Relaxed structures: Al5PAs4

One point defect at a time was put into Al5PAs4: Al vacancy (site 4 of 5); Al vacancy (site 5 of 5); P interstitial. The perfect cell has 30 atoms. Its lattice was held, and the atoms relaxed.

A neutral Al vacancy (site 5 of 5) in Al5PAs4 (R3m), 30-atom cell, spin-polarized, relaxed in PBE (GPAW):
29
Lattice="0 -6.9692 0 -6.0355 3.4846 0 2.0118 -1.1615 -16.4257" pbc="T T T"
Al -0.002 -4.629 -16.329
Al -2 -1.168 -16.327
Al 1.996 -1.169 -16.329
As -0.001 -4.456 -13.847
As -1.843 -1.259 -13.847
As -4.189 2.229 -13.847
Al -4.023 -2.322 -13.104
Al -2.013 1.16 -13.104
P -4.022 -2.324 -10.702
P -2.01 1.161 -10.702
P 0.003 -2.325 -10.646
Al -2.009 -3.484 -9.99
Al -4.022 -0.001 -9.988
Al 0.001 -0.002 -9.99
As -2.008 -3.482 -7.477
As -4.025 0.001 -7.476
As 0 -0.005 -7.477
Al 0.001 -4.645 -6.63
Al -2.01 -1.163 -6.623
Al -4.024 2.322 -6.63
As -4.023 -4.645 -4.137
As -0.001 -4.647 -4.137
As -2.014 -1.16 -4.125
Al -2.013 -5.801 -3.274
Al -4.03 -2.326 -3.274
Al 0.004 -2.325 -3.277
As -2.014 -5.802 -0.784
As -4.03 -2.324 -0.784
As 0.002 -2.324 -0.787

A neutral P interstitial in Al5PAs4 (R3m), 30-atom cell, spin-polarized, relaxed in PBE (GPAW):
31
Lattice="0 -6.9692 0 -6.0355 3.4846 0 2.0118 -1.1615 -16.4257" pbc="T T T"
Al -1.962 -1.19 -16.363
As -3.936 -4.678 -13.985
As 0.072 -4.705 -13.984
As -1.937 -1.204 -13.875
Al -1.945 -5.829 -13.081
Al -3.971 -2.369 -13.081
Al 0.103 -2.381 -13.103
P -0.324 -3.381 -10.847
P 0.751 -1.517 -10.847
P -3.997 -2.222 -10.68
P -2.088 1.086 -10.68
Al -4.023 -0.002 -9.906
Al -0.006 -6.556 -9.794
Al -2.373 -3.688 -9.793
As -0.087 -6.895 -7.368
As -2.12 -3.447 -7.368
As -4.142 0.068 -7.438
Al -2.125 -1.097 -6.613
Al -0.088 -4.587 -6.544
Al -4.119 2.369 -6.544
As -0.03 -4.62 -4.087
As -2.034 -1.149 -4.143
As -4.062 2.337 -4.087
Al -4.037 -2.298 -3.288
Al -0.028 -2.307 -3.257
Al -2.04 1.162 -3.288
As -3.966 -2.329 -0.827
As 0.047 -2.349 -0.795
As -1.977 1.116 -0.827
Al -5.969 -3.498 -0.016
Al -1.967 -3.534 -0.015
